Relaxed structures: SnSi3O8

One point defect at a time was put into SnSi3O8: O vacancy (next to 1 O, 2 Si and 1 Sn); O interstitial; H interstitial. The perfect cell has 24 atoms. Its lattice was held, and the atoms relaxed.

A neutral O vacancy (next to 1 O, 2 Si and 1 Sn) in SnSi3O8 (Cmmm), 24-atom cell, relaxed in r2SCAN (VASP):
{"group": "Imm2", "cell": {"a": 6.021, "b": 11.315, "c": 6.212}, "sites": [["O", "2a", 0, 0, 0.3208], ["O", "2a", 0, 0, 0.6734], ["O", "2b", 0, 0.5, 0.6233], ["O", "4d", 0, 0.2468, 0.6947], ["O", "4d", 0, 0.2489, 0.3059], ["O", "8e", 0.202, 0.3665, 0.9914], ["O", "8e", 0.2044, 0.1406, 0.9956], ["Si", "4d", 0, 0.1268, 0.4909], ["Si", "4d", 0, 0.2554, 0.987], ["Si", "4d", 0, 0.3609, 0.5138], ["Sn", "2a", 0, 0, 0.0008], ["Sn", "2b", 0, 0.5, 0.1238]]}

A neutral O interstitial in SnSi3O8 (Cmmm), 24-atom cell, relaxed in r2SCAN (VASP):
25
Lattice="-6.0207 0 0 0 -6.2119 0 -3.0104 -3.106 5.6575" pbc="T T T"
Si -3.062 -3.227 0.029
Si -6.003 -0.121 0.018
O -6.038 -4.36 0.098
O -6.007 -1.962 0.085
O -1.184 -6.377 1.218
Si -2.981 -6.307 1.239
O -4.765 -6.261 1.286
O -4.253 -3.159 1.305
O -1.805 -3.024 1.27
Si -6.055 -3.128 1.415
O -2.547 -5.035 2.321
O -3.027 -7.222 2.852
Sn -6.038 -6.223 2.852
O -6.038 -4.215 2.852
Sn -3.027 -2.991 2.852
O -6.038 -2.045 2.852
O -3.507 -5.035 3.383
Si -6.02 -3.128 4.29
O -7.311 -6.261 4.418
O -7.822 -3.159 4.4
O -4.25 -3.024 4.434
O -4.871 -6.377 4.486
Si -3.074 -6.307 4.465
O -6.069 -8.174 5.619
O -6.037 -4.36 5.607

A neutral O interstitial in SnSi3O8 (Cmmm), 24-atom cell, relaxed in PBEsol (VASP):
25
Lattice="-6.0395 0 0 0 -6.2215 0 -3.0198 -3.1108 5.6732" pbc="T T T"
Si -3.073 -3.225 0.03
Si -6.021 -0.114 0.017
O -6.056 -4.373 0.1
O -6.024 -1.966 0.083
O -1.189 -6.391 1.223
Si -2.991 -6.317 1.244
O -4.781 -6.274 1.29
O -4.267 -3.164 1.31
O -1.811 -3.025 1.273
Si -6.074 -3.132 1.419
O -2.547 -5.044 2.335
O -3.037 -7.23 2.86
Sn -6.057 -6.232 2.86
O -6.057 -4.22 2.86
Sn -3.037 -2.993 2.86
O -6.057 -2.048 2.86
O -3.526 -5.044 3.385
Si -6.039 -3.132 4.301
O -7.332 -6.274 4.431
O -7.846 -3.164 4.41
O -4.262 -3.025 4.447
O -4.885 -6.391 4.497
Si -3.083 -6.317 4.476
O -6.089 -8.188 5.637
O -6.057 -4.373 5.62

A neutral H interstitial in SnSi3O8 (Cmmm), 24-atom cell, relaxed in r2SCAN (VASP):
25
Lattice="-6.0207 0 0 0 -6.2119 0 -3.0104 -3.106 5.6575" pbc="T T T"
Si -6.034 -6.079 0.054
O -3.091 -4.976 0.054
O -6.033 -4.276 0.054
Si -3.099 -3.259 0.054
O -0.126 -1.829 0.054
H -1.939 -1.339 0.054
O -2.915 -1.181 0.054
O -4.791 -6.208 1.278
O -1.293 -6.105 1.289
O -1.83 -3.119 1.27
O -4.307 -3.039 1.277
Si -6.074 -3.047 1.397
Si -3.059 -6.096 1.486
O -3.029 -7.202 2.891
Sn -6.059 -6.12 2.885
O -3.096 -5.053 2.913
O -6.039 -4.096 2.875
Sn -3.049 -3.014 2.881
O -6.106 -1.947 2.853
Si -6.069 -2.99 4.279
Si -3.063 -6.153 4.368
O -4.84 -6.225 4.496
O -7.318 -6.145 4.489
O -7.801 -3.103 4.488
O -4.304 -2.999 4.477

A neutral H interstitial in SnSi3O8 (Cmmm), 24-atom cell, relaxed in PBEsol (VASP):
25
Lattice="-6.0395 0 0 0 -6.2215 0 -3.0198 -3.1108 5.6732" pbc="T T T"
Si -6.053 -6.088 0.054
O -3.111 -4.984 0.054
O -6.045 -4.279 0.054
Si -3.111 -3.25 0.054
O -0.154 -1.824 0.054
H -1.903 -1.349 0.054
O -2.905 -1.194 0.054
O -4.807 -6.231 1.282
O -1.297 -6.103 1.293
O -1.837 -3.136 1.277
O -4.324 -3.026 1.281
Si -6.096 -3.053 1.404
Si -3.068 -6.107 1.487
O -3.029 -7.216 2.899
Sn -6.08 -6.132 2.892
O -3.118 -5.062 2.921
O -6.049 -4.105 2.883
Sn -3.06 -3.021 2.889
O -6.137 -1.951 2.861
Si -6.087 -2.997 4.294
Si -3.076 -6.164 4.378
O -4.857 -6.247 4.504
O -7.344 -6.137 4.5
O -7.827 -3.121 4.5
O -4.317 -2.992 4.488
